Relaxed structures: Sc5AsSe4

In Sc5AsSe4, every Sc atom was replaced by Al, Ga or Y. Each began in the structure of Sc5AsSe4, and the atoms and the lattice relaxed within its symmetry.

Sc5AsSe4 (Immm), relaxed in r2SCAN:
{"group": "Immm", "cell": {"a": 3.868, "b": 5.452, "c": 19.344}, "sites": [["As", "2d", 0, 0.5, 0], ["Sc", "2a", 0, 0, 0], ["Sc", "4i", 0, 0, 0.2011], ["Sc", "4i", 0, 0, 0.4044], ["Se", "4j", 0, 0.5, 0.1991], ["Se", "4j", 0, 0.5, 0.399]]}

Sc5AsSe4 (Immm), relaxed in HSE03:
{"group": "Immm", "cell": {"a": 3.858, "b": 5.434, "c": 19.285}, "sites": [["As", "2d", 0, 0.5, 0], ["Sc", "2a", 0, 0, 0], ["Sc", "4i", 0, 0, 0.2012], ["Sc", "4i", 0, 0, 0.4042], ["Se", "4j", 0, 0.5, 0.199], ["Se", "4j", 0, 0.5, 0.399]]}

Sc5AsSe4 (Immm), relaxed in HSE06:
{"group": "Immm", "cell": {"a": 3.854, "b": 5.429, "c": 19.269}, "sites": [["As", "2d", 0, 0.5, 0], ["Sc", "2a", 0, 0, 0], ["Sc", "4i", 0, 0, 0.2012], ["Sc", "4i", 0, 0, 0.4041], ["Se", "4j", 0, 0.5, 0.199], ["Se", "4j", 0, 0.5, 0.399]]}

Al5AsSe4 (Immm), relaxed in HSE06:
{"group": "Immm", "cell": {"a": 3.79, "b": 5.36, "c": 19.102}, "sites": [["Al", "2a", 0, 0, 0], ["Al", "4i", 0, 0, 0.2017], ["Al", "4i", 0, 0, 0.4068], ["As", "2d", 0, 0.5, 0], ["Se", "4j", 0, 0.5, 0.2], ["Se", "4j", 0, 0.5, 0.3961]]}

Ga5AsSe4 (Immm), relaxed in PBEsol:
{"group": "Immm", "cell": {"a": 3.803, "b": 5.399, "c": 19.105}, "sites": [["As", "2d", 0, 0.5, 0], ["Ga", "2a", 0, 0, 0], ["Ga", "4i", 0, 0, 0.2017], ["Ga", "4i", 0, 0, 0.4059], ["Se", "4j", 0, 0.5, 0.1988], ["Se", "4j", 0, 0.5, 0.3972]]}

Ga5AsSe4 (Immm), relaxed in HSE06:
{"group": "Immm", "cell": {"a": 3.83, "b": 5.429, "c": 19.257}, "sites": [["As", "2d", 0, 0.5, 0], ["Ga", "2a", 0, 0, 0], ["Ga", "4i", 0, 0, 0.2018], ["Ga", "4i", 0, 0, 0.4065], ["Se", "4j", 0, 0.5, 0.1991], ["Se", "4j", 0, 0.5, 0.3963]]}

Y5AsSe4 (Immm), relaxed in PBEsol:
{"group": "Immm", "cell": {"a": 4.042, "b": 5.692, "c": 20.151}, "sites": [["As", "2d", 0, 0.5, 0], ["Se", "4j", 0, 0.5, 0.1994], ["Se", "4j", 0, 0.5, 0.3993], ["Y", "2a", 0, 0, 0], ["Y", "4i", 0, 0, 0.2007], ["Y", "4i", 0, 0, 0.4026]]}

Y5AsSe4 (Immm), relaxed in HSE03:
{"group": "Immm", "cell": {"a": 4.081, "b": 5.745, "c": 20.343}, "sites": [["As", "2d", 0, 0.5, 0], ["Se", "4j", 0, 0.5, 0.1993], ["Se", "4j", 0, 0.5, 0.3991], ["Y", "2a", 0, 0, 0], ["Y", "4i", 0, 0, 0.2009], ["Y", "4i", 0, 0, 0.4031]]}

Y5AsSe4 (Immm), relaxed in HSE06:
{"group": "Immm", "cell": {"a": 4.075, "b": 5.741, "c": 20.345}, "sites": [["As", "2d", 0, 0.5, 0], ["Se", "4j", 0, 0.5, 0.1993], ["Se", "4j", 0, 0.5, 0.3991], ["Y", "2a", 0, 0, 0], ["Y", "4i", 0, 0, 0.2009], ["Y", "4i", 0, 0, 0.4031]]}

Y5AsSe4 (Immm), held on the lattice of Sc5AsSe4, relaxed in r2SCAN:
{"group": "Immm", "cell": {"a": 3.869, "b": 5.453, "c": 19.346}, "sites": [["As", "2d", 0, 0.5, 0], ["Se", "4j", 0, 0.5, 0.1995], ["Se", "4j", 0, 0.5, 0.3995], ["Y", "2a", 0, 0, 0], ["Y", "4i", 0, 0, 0.2006], ["Y", "4i", 0, 0, 0.4017]]}

Y5AsSe4 (Immm), held on the lattice of Sc5AsSe4, relaxed in PBEsol:
{"group": "Immm", "cell": {"a": 3.823, "b": 5.389, "c": 19.098}, "sites": [["As", "2d", 0, 0.5, 0], ["Se", "4j", 0, 0.5, 0.1996], ["Se", "4j", 0, 0.5, 0.3997], ["Y", "2a", 0, 0, 0], ["Y", "4i", 0, 0, 0.2004], ["Y", "4i", 0, 0, 0.4012]]}

Y5AsSe4 (Immm), held on the lattice of Sc5AsSe4, relaxed in HSE06:
{"group": "Immm", "cell": {"a": 3.854, "b": 5.429, "c": 19.269}, "sites": [["As", "2d", 0, 0.5, 0], ["Se", "4j", 0, 0.5, 0.1995], ["Se", "4j", 0, 0.5, 0.3995], ["Y", "2a", 0, 0, 0], ["Y", "4i", 0, 0, 0.2005], ["Y", "4i", 0, 0, 0.4015]]}
